Relaxed structures: Pd3In

A uniaxial stress strained Pd3In along [110]. Positive strain is tensile. The atoms and the rest of the lattice relaxed, so that the only stress is the imposed one.

Pd3In (I4/mmm), relaxed in optB88-vdW (VASP):
{"group": "I4/mmm", "cell": {"a": 4.162, "c": 7.572}, "sites": [["In", "2b", 0, 0, 0.5], ["Pd", "2a", 0, 0, 0], ["Pd", "4d", 0, 0.5, 0.25]]}

Pd3In (I4/mmm), +0.75% uniaxial strain along [110], relaxed in r2SCAN (our DFT code):
{"group": "Fmmm", "cell": {"a": 5.833, "b": 5.875, "c": 7.477}, "sites": [["In", "4b", 0, 0, 0.5], ["Pd", "4a", 0, 0, 0], ["Pd", "8f", 0.25, 0.25, 0.25]]}

Pd3In (I4/mmm), +0.75% uniaxial strain along [110], relaxed in PBEsol (our DFT code):
{"group": "Fmmm", "cell": {"a": 5.784, "b": 5.827, "c": 7.441}, "sites": [["In", "4b", 0, 0, 0.5], ["Pd", "4a", 0, 0, 0], ["Pd", "8f", 0.25, 0.25, 0.25]]}

Pd3In (I4/mmm), +0.75% uniaxial strain along [110], relaxed in optB88-vdW (VASP):
{"group": "Fmmm", "cell": {"a": 5.885, "b": 5.93, "c": 7.529}, "sites": [["In", "4b", 0, 0, 0.5], ["Pd", "4a", 0, 0, 0], ["Pd", "8f", 0.25, 0.25, 0.25]]}

Pd3In (I4/mmm), +0.75% uniaxial strain along [110], relaxed in HSE06 (our DFT code):
{"group": "Fmmm", "cell": {"a": 5.874, "b": 5.915, "c": 7.392}, "sites": [["In", "4b", 0, 0, 0.5], ["Pd", "4a", 0, 0, 0], ["Pd", "8f", 0.25, 0.25, 0.25]]}

Pd3In (I4/mmm), +1.5% uniaxial strain along [110], relaxed in r2SCAN (our DFT code):
{"group": "Fmmm", "cell": {"a": 5.834, "b": 5.919, "c": 7.432}, "sites": [["In", "4b", 0, 0, 0.5], ["Pd", "4a", 0, 0, 0], ["Pd", "8f", 0.25, 0.25, 0.25]]}

Pd3In (I4/mmm), +1.5% uniaxial strain along [110], relaxed in PBEsol (our DFT code):
{"group": "Fmmm", "cell": {"a": 5.784, "b": 5.871, "c": 7.398}, "sites": [["In", "4b", 0, 0, 0.5], ["Pd", "4a", 0, 0, 0], ["Pd", "8f", 0.25, 0.25, 0.25]]}

Pd3In (I4/mmm), +1.5% uniaxial strain along [110], relaxed in optB88-vdW (VASP):
{"group": "Fmmm", "cell": {"a": 5.885, "b": 5.974, "c": 7.486}, "sites": [["In", "4b", 0, 0, 0.5], ["Pd", "4a", 0, 0, 0], ["Pd", "8f", 0.25, 0.25, 0.25]]}

Pd3In (I4/mmm), +1.5% uniaxial strain along [110], relaxed in HSE06 (our DFT code):
{"group": "Fmmm", "cell": {"a": 5.878, "b": 5.959, "c": 7.344}, "sites": [["In", "4b", 0, 0, 0.5], ["Pd", "4a", 0, 0, 0], ["Pd", "8f", 0.25, 0.25, 0.25]]}

Pd3In (I4/mmm), +2.25% uniaxial strain along [110], relaxed in r2SCAN (our DFT code):
{"group": "Fmmm", "cell": {"a": 5.836, "b": 5.963, "c": 7.387}, "sites": [["In", "4b", 0, 0, 0.5], ["Pd", "4a", 0, 0, 0], ["Pd", "8f", 0.25, 0.25, 0.25]]}

Pd3In (I4/mmm), +2.25% uniaxial strain along [110], relaxed in PBEsol (our DFT code):
{"group": "Fmmm", "cell": {"a": 5.785, "b": 5.914, "c": 7.353}, "sites": [["In", "4b", 0, 0, 0.5], ["Pd", "4a", 0, 0, 0], ["Pd", "8f", 0.25, 0.25, 0.25]]}

Pd3In (I4/mmm), +2.25% uniaxial strain along [110], relaxed in optB88-vdW (VASP):
{"group": "Fmmm", "cell": {"a": 5.886, "b": 6.018, "c": 7.441}, "sites": [["In", "4b", 0, 0, 0.5], ["Pd", "4a", 0, 0, 0], ["Pd", "8f", 0.25, 0.25, 0.25]]}

Pd3In (I4/mmm), +2.25% uniaxial strain along [110], relaxed in HSE06 (our DFT code):
{"group": "Fmmm", "cell": {"a": 5.883, "b": 6.003, "c": 7.295}, "sites": [["In", "4b", 0, 0, 0.5], ["Pd", "4a", 0, 0, 0], ["Pd", "8f", 0.25, 0.25, 0.25]]}

Pd3In (I4/mmm), +2.25% uniaxial strain along [110], other dimensions held, relaxed in r2SCAN (our DFT code):
{"group": "Fmmm", "cell": {"a": 5.832, "b": 5.963, "c": 7.521}, "sites": [["In", "4b", 0, 0, 0.5], ["Pd", "4a", 0, 0, 0], ["Pd", "8f", 0.25, 0.25, 0.25]]}

Pd3In (I4/mmm), +2.25% uniaxial strain along [110], other dimensions held, relaxed in PBEsol (our DFT code):
{"group": "Fmmm", "cell": {"a": 5.784, "b": 5.914, "c": 7.483}, "sites": [["In", "4b", 0, 0, 0.5], ["Pd", "4a", 0, 0, 0], ["Pd", "8f", 0.25, 0.25, 0.25]]}

Pd3In (I4/mmm), +2.25% uniaxial strain along [110], other dimensions held, relaxed in optB88-vdW (VASP):
{"group": "Fmmm", "cell": {"a": 5.886, "b": 6.018, "c": 7.571}, "sites": [["In", "4b", 0, 0, 0.5], ["Pd", "4a", 0, 0, 0], ["Pd", "8f", 0.25, 0.25, 0.25]]}

Pd3In (I4/mmm), +2.25% uniaxial strain along [110], other dimensions held, relaxed in HSE06 (our DFT code):
{"group": "Fmmm", "cell": {"a": 5.871, "b": 6.003, "c": 7.439}, "sites": [["In", "4b", 0, 0, 0.5], ["Pd", "4a", 0, 0, 0], ["Pd", "8f", 0.25, 0.25, 0.25]]}
